Co3Nb2O8 (P-1)

Co3Nb2O8 was derived from Cu3Nb2O8 (P-1) by replacing Cu by Co.

The DFT code relaxed the cell in r2SCAN, with the DFT code's soft PAW datasets, plane waves to 500 eV, Gaussian smearing of 0.1 eV. A copy was also relaxed with the hybrid HSE06, PBEsol and the machine-learned potential SevenNet-l3i5.

Computing times, on virtual CPUs of a shared AMD EPYC server
Method | k-points | One run
r2SCAN | 7×7×6 | 2.9 min on 2 CPUs
PBEsol | 7×7×6 | 1.8 min on 2 CPUs
HSE12s | 7×7×6 | 2.4 min on 16 CPUs
HSE06 | 7×7×6 | 1.8 min on 16 CPUs
SevenNet-l3i5 | n/a | under 1 s on 1 CPU
PBEsol+DMFT (w2dynamics) | 8×8×6 | not given
One run is the wall time to compute the 13-atom cell from scratch, at fixed geometry with those k-points, plus any analysis of its bands, orbitals and charges, which differs between methods. DMFT's k-points and times are for primitive cells, which can have fewer atoms, and one run covers its bands and all the iterations of its loop.

The cell's proportions changed by 24% as it relaxed. The density of states is a broadened average over interpolated bands, and can be 20% or more from the value at the Fermi level itself. Bulk Co3Nb2O8 was computed with parallel spins. At its relaxed geometry under PBEsol, the lower of two antiparallel starts ends about 120 meV per magnetic atom higher, and no other order was tried.

Property | r2SCAN | HSE06 | PBEsol | SevenNet-l3i5
Band gap (eV) | 1.05 | 3.63 | 0.00 | n/a
Formation energy (eV/atom) | −2.111 | −2.234 | −1.767 | n/a
Spin moment per atom (μB) | 0.69 | 0.69 | 0.69 | n/a
Volume per atom (Å³) | 10.94 | 11.06 | 10.59 | 11.45
Bulk modulus (GPa) | n/a | n/a | 180 | 125
Density of states within 0.4 eV of E_F (states/eV per atom) | n/a | n/a | 0.53 | n/a

In r2SCAN the valence edge is mainly Co d; the conduction edge is mainly Co d. The hybrid HSE12s in a DFT program disagrees on the band gap, giving 4.58 eV. Dynamical mean-field theory (PBEsol+DMFT in w2dynamics; U = 8.1 eV and J = 0.88 eV on Co d; a static U of 8 eV on O p) describes the paramagnet at 600 K. Such results depend on U and J, and a gap is typically 0.6 eV off. The paramagnet is an insulator, whose states are 89% Co d just below the gap and 13% just above. It has a gap of about 2.6 eV and unscreened d moments of up to 2.8 μB.

At 0 K, r2SCAN finds no imaginary vibration at the zone centre.

The crystal is triclinic, P-1 (No. 2), with a = 5.074 Å, b = 5.672 Å, c = 5.909 Å, α = 108.3°, β = 92.3°, γ = 115.8°. Its sites are O 2i (0.467, 0.268, 0.549), 2i (0.458, 0.231, 0.081), 2i (0.022, 0.761, 0.187), 2i (0.064, 0.736, 0.670); Co 1a (0, 0, 0), 2i (0.531, 0.060, 0.755); Nb 2i (0.225, 0.448, 0.655).